Crystal record: Ni8CuAu2 (C2/m)

Ni8CuAu2 was derived from Ni8Cu3 (C2/m) by replacing 66.7% of the Cu by Au in an ordered pattern.

PBEsol: plane-wave DFT (VASP), gave the structure
PET-OMat-S: machine-learned potential, relaxed for itself

Computing times, on virtual CPUs of a shared Intel Xeon server
Method | k-points | One run
PBEsol (VASP) | 10×10×4 | 2.9 min on 16 CPUs
PET-OMat-S | n/a | under 1 s on 1 CPU
One run is the wall time to compute the 11-atom cell from scratch, at fixed geometry with those k-points, plus any analysis of its bands, orbitals and charges, which differs between methods.

The density of states is a broadened average over interpolated bands, and can be 20% or more from the value at the Fermi level itself. Bulk Ni8CuAu2 was computed with parallel spins. At its relaxed geometry under PBEsol, one antiparallel start ends about 45 meV per magnetic atom higher, and no other order was tried.

The crystal is monoclinic (C2/m). Its primitive cell in extended XYZ format, in Å:
11
Lattice="4.0318 -1.7947 0.0169 4.0318 1.7947 0.0169 -2.4232 0 8.8807" pbc="T T T"
Ni -0.739 0 5.555
Ni 6.379 0 3.359
Ni 0.783 0 2.555
Ni 4.858 0 6.36
Ni 0.019 0 8.06
Ni 5.622 0 0.855
Ni 1.615 0 4.804
Ni 4.025 0 4.11
Cu 0 0 0
Au 3.193 0 1.676
Au 2.447 0 7.238

Property | Method and value
Formation energy (eV/atom) | PBEsol gives 0.059, PET-OMat-S gives 0.061
Spin moment per atom (μB) | PBEsol gives 0.37
Volume per atom (Å³) | PBEsol gives 11.70, PET-OMat-S gives 12.18
Bulk modulus (GPa) | PET-OMat-S gives 182
Density of states within 0.4 eV of E_F (states/eV per atom) | PBEsol gives 1.44

It has no band gap in PBEsol, and the states at the Fermi level are mainly Ni d.

At 0 K, PET-OMat-S finds no imaginary vibration in a supercell of 44 atoms. In PBEsol it is unstable against its elements.